Crystal record: SrCaY2O8 (Cm)

This crystal was modelled from CaYO4 (Cm) by replacing 50% of the Ca by Mg in an ordered pattern, then replacing Mg by Sr.

VASP relaxed the cell in r2SCAN, with PBE PAW potentials (O, Ca_sv, Sr_sv, Y_sv), a 520 eV cutoff, Gaussian smearing of 0.1 eV. A copy was also relaxed with the machine-learned potential MACE-MPA-0.

Computing times, on virtual CPUs of a shared Intel Xeon server
Method | k-points | One run
r2SCAN (VASP) | 9×5×9 | 4.2 min on 16 CPUs
MACE-MPA-0 | n/a | under 1 s on 1 CPU
One run is the wall time to compute the 12-atom cell from scratch, at fixed geometry with those k-points, plus any analysis of its bands, orbitals and charges, which differs between methods.

The density of states is a broadened average over interpolated bands, and can be 20% or more from the value at the Fermi level itself.

data_SrCaY2O8
_symmetry_space_group_name_H-M 'Cm'
_symmetry_Int_Tables_number 8
_cell_length_a 14.219
_cell_length_b 3.787
_cell_length_c 6.81
_cell_angle_alpha 90
_cell_angle_beta 112.46
_cell_angle_gamma 90
loop_
_atom_site_label
_atom_site_fract_x
_atom_site_fract_y
_atom_site_fract_z
O1 0.6915 0 0.6541
O2 0.1892 0 0.152
O3 0.5477 0 0.2223
O4 0.0445 0 0.6992
O5 0.8756 0 0.281
O6 0.3658 0 0.7693
O7 0.8224 0 0.0642
O8 0.3307 0 0.5506
Sr1 0.9906 0 0.9934
Ca1 0.4988 0 0.4995
Y1 0.7133 0 0.3446
Y2 0.2093 0 0.8414

At 0 K, MACE-MPA-0 finds no imaginary vibration in a supercell of 24 atoms.

Formation energy (eV/atom): r2SCAN gives −2.571, MACE-MPA-0 gives −2.555
Volume per atom (Å³): r2SCAN gives 14.12, MACE-MPA-0 gives 14.78
Bulk modulus (GPa): MACE-MPA-0 gives 85
Density of states within 0.4 eV of E_F (states/eV per atom): r2SCAN gives 0.96

It has no band gap in r2SCAN, and the states at the Fermi level are mainly O p.